Relaxed structures: MgSc2GeO6

The amount of Sb in MgSc2GeO6 was varied, by putting it in place of one Ge atom in cells of 70 and 40 atoms. In each cell the atoms and the lattice relaxed.

Sb substituting for Ge in MgSc2GeO6 (R3), 14.3% Sb, spin-polarized, relaxed in HSE06:
{"group": "R3", "cell": {"a": 13.743, "c": 13.81}, "sites": [["Ge", "9b", 0.0461, 0.81, 0.1487], ["Ge", "9b", 0.1431, 0.4284, 0.4835], ["Mg", "3a", 0, 0, 0.9926], ["Mg", "9b", 0.0477, 0.8088, 0.6596], ["Mg", "9b", 0.1448, 0.4293, 0.9924], ["O", "9b", 0.0012, 0.6574, 0.881], ["O", "9b", 0.0202, 0.3411, 0.3907], ["O", "9b", 0.0366, 0.4816, 0.2167], ["O", "9b", 0.0373, 0.1539, 0.7226], ["O", "9b", 0.0418, 0.4585, 0.5494], ["O", "9b", 0.0426, 0.1265, 0.3864], ["O", "9b", 0.0661, 0.4891, 0.8825], ["O", "9b", 0.068, 0.152, 0.0565], ["O", "9b", 0.1317, 0.7737, 0.0555], ["O", "9b", 0.1338, 0.7414, 0.7215], ["O", "9b", 0.1365, 0.0774, 0.8831], ["O", "9b", 0.1544, 0.117, 0.5525], ["O", "9b", 0.1586, 0.1042, 0.2152], ["O", "9b", 0.1645, 0.7714, 0.3918], ["Sb", "3a", 0, 0, 0.4895], ["Sc", "3a", 0, 0, 0.272], ["Sc", "3a", 0, 0, 0.7779], ["Sc", "9b", 0.0466, 0.8035, 0.4446], ["Sc", "9b", 0.0483, 0.8117, 0.9415], ["Sc", "9b", 0.1379, 0.4225, 0.2774], ["Sc", "9b", 0.1422, 0.4287, 0.7772]]}

Sb substituting for Ge in MgSc2GeO6 (R3), 14.3% Sb, spin-polarized, relaxed in PBEsol:
{"group": "R3", "cell": {"a": 13.755, "c": 13.785}, "sites": [["Ge", "9b", 0.0481, 0.2382, 0.1827], ["Ge", "9b", 0.1433, 0.7129, 0.5174], ["Mg", "3a", 0, 0, 0.0077], ["Mg", "9b", 0.0488, 0.2373, 0.6749], ["Mg", "9b", 0.1417, 0.7144, 0.0074], ["O", "9b", 0.0079, 0.3533, 0.9426], ["O", "9b", 0.0096, 0.6762, 0.4512], ["O", "9b", 0.0249, 0.56, 0.278], ["O", "9b", 0.0377, 0.8829, 0.4472], ["O", "9b", 0.0553, 0.8965, 0.7842], ["O", "9b", 0.0585, 0.9227, 0.1159], ["O", "9b", 0.0593, 0.5918, 0.6118], ["O", "9b", 0.0596, 0.562, 0.9417], ["O", "9b", 0.1251, 0.3743, 0.7831], ["O", "9b", 0.1273, 0.0439, 0.6148], ["O", "9b", 0.1494, 0.3709, 0.1159], ["O", "9b", 0.1521, 0.0676, 0.9436], ["O", "9b", 0.1534, 0.0374, 0.2776], ["O", "9b", 0.1547, 0.3992, 0.4502], ["Sb", "3a", 0, 0, 0.5101], ["Sc", "3a", 0, 0, 0.2227], ["Sc", "3a", 0, 0, 0.7287], ["Sc", "9b", 0.0469, 0.238, 0.8904], ["Sc", "9b", 0.0482, 0.2441, 0.3896], ["Sc", "9b", 0.1371, 0.7133, 0.2232], ["Sc", "9b", 0.1452, 0.715, 0.7257]]}

Sb substituting for Ge in MgSc2GeO6 (R3), 14.3% Sb, spin-polarized, relaxed in r2SCAN:
{"group": "R3", "cell": {"a": 13.764, "c": 13.794}, "sites": [["Ge", "9b", 0.0481, 0.2383, 0.183], ["Ge", "9b", 0.1433, 0.7127, 0.5176], ["Mg", "3a", 0, 0, 0.0081], ["Mg", "9b", 0.0488, 0.2374, 0.6751], ["Mg", "9b", 0.1417, 0.7144, 0.0079], ["O", "9b", 0.0072, 0.3535, 0.9423], ["O", "9b", 0.0106, 0.6764, 0.4514], ["O", "9b", 0.0244, 0.5589, 0.2777], ["O", "9b", 0.0377, 0.8826, 0.4478], ["O", "9b", 0.0548, 0.8956, 0.7841], ["O", "9b", 0.0587, 0.592, 0.6115], ["O", "9b", 0.0595, 0.9233, 0.1161], ["O", "9b", 0.0605, 0.5626, 0.9413], ["O", "9b", 0.1245, 0.3748, 0.7833], ["O", "9b", 0.1266, 0.0423, 0.6136], ["O", "9b", 0.1489, 0.3698, 0.116], ["O", "9b", 0.1513, 0.0679, 0.9432], ["O", "9b", 0.1544, 0.0381, 0.2774], ["O", "9b", 0.156, 0.3999, 0.4501], ["Sb", "3a", 0, 0, 0.5102], ["Sc", "3a", 0, 0, 0.223], ["Sc", "3a", 0, 0, 0.7288], ["Sc", "9b", 0.0468, 0.2379, 0.8904], ["Sc", "9b", 0.0483, 0.2442, 0.39], ["Sc", "9b", 0.1368, 0.7131, 0.2233], ["Sc", "9b", 0.1453, 0.7151, 0.7259]]}

Sb substituting for Ge in MgSc2GeO6 (R3), 25% Sb, spin-polarized, relaxed in HSE06:
{"group": "R3", "cell": {"a": 10.437, "c": 13.862}, "sites": [["Ge", "9b", 0.001, 0.5014, 0.4827], ["Mg", "3a", 0, 0, 0.9922], ["Mg", "9b", 0.1649, 0.3336, 0.3269], ["O", "9b", 0.0006, 0.8523, 0.387], ["O", "9b", 0.0047, 0.3608, 0.3914], ["O", "9b", 0.0169, 0.6668, 0.8803], ["O", "9b", 0.0214, 0.8292, 0.7213], ["O", "9b", 0.0222, 0.1664, 0.883], ["O", "9b", 0.1558, 0.4836, 0.8815], ["O", "9b", 0.1612, 0.4727, 0.2192], ["O", "9b", 0.1746, 0.6939, 0.7223], ["Sb", "3a", 0, 0, 0.4893], ["Sc", "3a", 0, 0, 0.2731], ["Sc", "3a", 0, 0, 0.7777], ["Sc", "9b", 0.0076, 0.5027, 0.7781], ["Sc", "9b", 0.1703, 0.3406, 0.6102]]}

Sb substituting for Ge in MgSc2GeO6 (R3), 25% Sb, spin-polarized, relaxed in PBEsol:
{"group": "R3", "cell": {"a": 10.443, "c": 13.848}, "sites": [["Ge", "9b", 0.001, 0.5014, 0.4833], ["Mg", "3a", 0, 0, 0.9919], ["Mg", "9b", 0.0006, 0.4988, 0.9931], ["O", "9b", 0.0016, 0.684, 0.2144], ["O", "9b", 0.0047, 0.3603, 0.3912], ["O", "9b", 0.0212, 0.8297, 0.7211], ["O", "9b", 0.0215, 0.1652, 0.884], ["O", "9b", 0.1493, 0.1481, 0.3858], ["O", "9b", 0.1547, 0.4841, 0.8823], ["O", "9b", 0.1607, 0.4727, 0.2195], ["O", "9b", 0.1743, 0.6936, 0.7224], ["Sb", "3a", 0, 0, 0.4897], ["Sc", "3a", 0, 0, 0.2725], ["Sc", "3a", 0, 0, 0.7771], ["Sc", "9b", 0.0074, 0.5024, 0.7772], ["Sc", "9b", 0.1702, 0.8295, 0.61]]}

Sb substituting for Ge in MgSc2GeO6 (R3), 25% Sb, spin-polarized, relaxed in r2SCAN:
{"group": "R3", "cell": {"a": 10.453, "c": 13.853}, "sites": [["Ge", "9b", 0.0009, 0.5015, 0.483], ["Mg", "3a", 0, 0, 0.9915], ["Mg", "9b", 0.0004, 0.4984, 0.9929], ["O", "9b", 0.0005, 0.6845, 0.2143], ["O", "9b", 0.0009, 0.8523, 0.3871], ["O", "9b", 0.0057, 0.3613, 0.3915], ["O", "9b", 0.0206, 0.8283, 0.7214], ["O", "9b", 0.023, 0.1663, 0.8837], ["O", "9b", 0.155, 0.4831, 0.8823], ["O", "9b", 0.1604, 0.4722, 0.2191], ["O", "9b", 0.1756, 0.6942, 0.7227], ["Sb", "3a", 0, 0, 0.4896], ["Sc", "3a", 0, 0, 0.2724], ["Sc", "3a", 0, 0, 0.7769], ["Sc", "9b", 0.0076, 0.5023, 0.7772], ["Sc", "9b", 0.1703, 0.8294, 0.6096]]}
